Computed properties of Sc4AsP2Bi (P2/m)

This crystal was derived from Sc4AsSb2Bi (P2/m) by replacing Sb by P.

How was it computed?
r2SCAN: meta-GGA DFT (our DFT code), gave the structure
HSE06: hybrid DFT (our DFT code), relaxed for itself
PBEsol: plane-wave DFT (our DFT code), relaxed for itself

Computing times, on virtual CPUs of a shared AMD EPYC server
Method | k-points | One run
r2SCAN (our DFT code) | 6×10×6 | 1.9 min on 1 CPU
PBEsol (our DFT code) | 6×10×6 | 72 s on 1 CPU
r2SCAN+rVV10 (VASP) | 6×10×6 | not given
SCAN+rVV10 (VASP) | 6×10×6 | not given
HSE06 (our DFT code) | 5×8×5 | 72 s on 4 CPUs
One run is the wall time to compute the 8-atom cell from scratch, at fixed geometry with those k-points, plus any analysis of its bands, orbitals and charges, which differs between methods.

The formation energy's elemental references include orthorhombic P. HSE06 tends to make a metal's bands too wide and its moments too large, so a GGA is often nearer to measurement. The density of states is a broadened average over interpolated bands, and can be 20% or more from the value at the Fermi level itself.

Where are the atoms?
The crystal is monoclinic (P2/m). Its primitive cell in JSON:
{"lattice_angstrom": [[6.8224, 0.0, 0.026], [0.0, 3.8786, 0.0], [-2.241, 0.0, 6.3772]], "species": ["Sc", "Sc", "Sc", "Sc", "As", "P", "P", "Bi"], "fractional": [[0.2662, 0.0, 0.7447], [0.7338, 0.0, 0.2553], [0.2758, 0.5, 0.2695], [0.7242, 0.5, 0.7305], [0.0, 0.5, 0.5], [0.5, 0.5, 0.0], [0.5, 0.0, 0.5], [0.0, 0.0, 0.0]]}

What is known of its stability?
At 0 K, r2SCAN finds no imaginary vibration at the zone centre.

What does the calculation predict?
Property | r2SCAN | HSE06 | PBEsol
Formation energy (eV/atom) | −1.418 | −1.415 | −1.269
Volume per atom (Å³) | 21.12 | 21.00 | 20.36
Bulk modulus (GPa) | n/a | n/a | 90
Density of states within 0.4 eV of E_F (states/eV per atom) | 0.18 | 0.12 | 0.24
Shear modulus (GPa) | n/a | n/a | 49

It has no band gap in r2SCAN, and the states at the Fermi level are mainly Sc d. It has none in HSE06 either.